Relaxed structures: Mg3PH3

In Mg3PH3, every P atom was replaced by N, As or Sb. Each began in the structure of Mg3PH3, and the atoms and the lattice relaxed within its symmetry.

Mg3AsH3 (Pm-3m), held on the lattice of Mg3PH3, relaxed in PBEsol (VASP):
{"group": "Pm-3m", "cell": {"a": 4.787}, "sites": [["As", "1b", 0.5, 0.5, 0.5], ["H", "3d", 0, 0, 0.5], ["Mg", "3c", 0, 0.5, 0.5]]}
